Relaxed structures: Sb4N6Se

Hydrostatic pressure was applied to Sb4N6Se. The atoms and the lattice relaxed at each pressure.

Sb4N6Se (Pnnm), unstable to distortion according to a learned potential, relaxed in PBEsol (our DFT code):
{"group": "Pnnm", "cell": {"a": 6.428, "b": 8.771, "c": 8.038}, "sites": [["N", "4g", 0.1828, 0.0765, 0], ["N", "8h", 0.0702, 0.8015, 0.2868], ["Sb", "4e", 0, 0, 0.1939], ["Sb", "4g", 0.2179, 0.7936, 0.5], ["Se", "2c", 0, 0.5, 0]]}

Sb4N6Se (Pnnm), unstable to distortion according to a learned potential, relaxed in r2SCAN+D4 (VASP):
{"group": "Pnnm", "cell": {"a": 6.307, "b": 8.748, "c": 8.064}, "sites": [["N", "4g", 0.1868, 0.0752, 0], ["N", "8h", 0.0639, 0.8017, 0.2886], ["Sb", "4e", 0, 0, 0.1926], ["Sb", "4g", 0.2141, 0.7928, 0.5], ["Se", "2c", 0, 0.5, 0]]}

Sb4N6Se (Pnnm), at 2 GPa, relaxed in r2SCAN (our DFT code):
{"group": "Pnnm", "cell": {"a": 4.923, "b": 10.753, "c": 6.365}, "sites": [["N", "4g", 0.2452, 0.5623, 0.5], ["N", "8h", 0.0878, 0.8171, 0.2605], ["Sb", "4e", 0, 0, 0.2326], ["Sb", "4g", 0.1719, 0.2468, 0], ["Se", "2c", 0, 0.5, 0]]}

Sb4N6Se (Pnnm), at 2 GPa, relaxed in PBEsol (our DFT code):
{"group": "Pnnm", "cell": {"a": 4.849, "b": 10.866, "c": 6.336}, "sites": [["N", "4g", 0.2394, 0.5622, 0.5], ["N", "8h", 0.0916, 0.8174, 0.2581], ["Sb", "4e", 0, 0, 0.2358], ["Sb", "4g", 0.1685, 0.2459, 0], ["Se", "2c", 0, 0.5, 0]]}

Sb4N6Se (Pnnm), at 2 GPa, relaxed in LDA (VASP):
{"group": "Pnnm", "cell": {"a": 4.765, "b": 10.887, "c": 6.317}, "sites": [["N", "4g", 0.2372, 0.5625, 0.5], ["N", "8h", 0.0939, 0.818, 0.2573], ["Sb", "4e", 0, 0, 0.2364], ["Sb", "4g", 0.1661, 0.2454, 0], ["Se", "2c", 0, 0.5, 0]]}

Sb4N6Se (Pnnm), at 2 GPa, relaxed in r2SCAN+D4 (VASP):
{"group": "Pnnm", "cell": {"a": 4.865, "b": 10.8, "c": 6.317}, "sites": [["N", "4g", 0.2417, 0.5624, 0.5], ["N", "8h", 0.0906, 0.8171, 0.2593], ["Sb", "4e", 0, 0, 0.2349], ["Sb", "4g", 0.168, 0.2458, 0], ["Se", "2c", 0, 0.5, 0]]}

Sb4N6Se (Pnnm), at 2 GPa, relaxed in HSE06 (our DFT code):
{"group": "Pnnm", "cell": {"a": 4.959, "b": 10.581, "c": 6.372}, "sites": [["N", "4g", 0.2455, 0.5608, 0.5], ["N", "8h", 0.0791, 0.8167, 0.2637], ["Sb", "4e", 0, 0, 0.2297], ["Sb", "4g", 0.18, 0.2473, 0], ["Se", "2c", 0, 0.5, 0]]}
